Crystal record: Cd2HfSnO6 (P21/c)

This crystal was modelled from CdSnO3 (Pnma) by replacing 50% of the Sn by Hf in an ordered pattern.

Structure relaxed by r2SCAN in the program VASP. Also run on that structure: the hybrid HSE06 (VASP). Relaxed separately: PBEsol (VASP).

Computing times, on virtual CPUs of a shared AMD EPYC server
Method | k-points | One run
r2SCAN (VASP) | 4×3×4 | not given
r2SCAN (GPAW) | 4×3×4 | 11 min on 8 CPUs
PBEsol (VASP) | 4×3×4 | not given
TPSS (VASP) | 4×3×4 | not given
HLE17 (VASP) | 4×3×4 | not given
r2SCANh (VASP) | 2×2×2 | not given
HSE06 (VASP) | 2×2×2 | not given
One run is the wall time to compute the 20-atom cell from scratch, at fixed geometry with those k-points, plus any analysis of its bands, orbitals and charges, which differs between methods.

Property | r2SCAN | HSE06 | PBEsol
Band gap (eV) | 2.61 | 3.59 | 1.96
Formation energy (eV/atom) | −2.258 | n/a | −2.065
Volume per atom (Å³) | 12.29 | n/a | 12.23
Harmonic-mean electron mass (m_e) | 0.275 | n/a | 0.247

In r2SCAN the gap is direct; the valence edge is mainly O p; the conduction edge is mainly Cd s and O s.

At 0 K, the machine-learned potential SevenNet-0 finds no imaginary vibration in a supercell of 80 atoms. Its r2SCAN energy of mixing from CdSnO3 and CdHfO3 in the Pnma structure is −4 meV/atom.

The crystal is monoclinic (P21/c). Its primitive cell in POSCAR format:
Cd2HfSnO6
1.0
5.6374 0 0
0 7.9372 -0.0001
0 -0.0001 5.4939
O Cd Hf Sn
12 4 2 2
Direct
0.4537 0.2494 0.6087
0.5463 0.7506 0.3913
0.0463 0.7494 0.1087
0.9537 0.2506 0.8913
0.1968 0.5582 0.6947
0.8032 0.4418 0.3053
0.3024 0.4428 0.1931
0.6976 0.5572 0.8069
0.6968 0.9418 0.8053
0.3032 0.0582 0.1947
0.8024 0.0572 0.3069
0.1976 0.9428 0.6931
0.045 0.2504 0.4892
0.955 0.7496 0.5108
0.455 0.7504 0.9892
0.545 0.2496 0.0108
0 0 0
0.5 0.5 0.5
0.5 0 0.5
0 0.5 0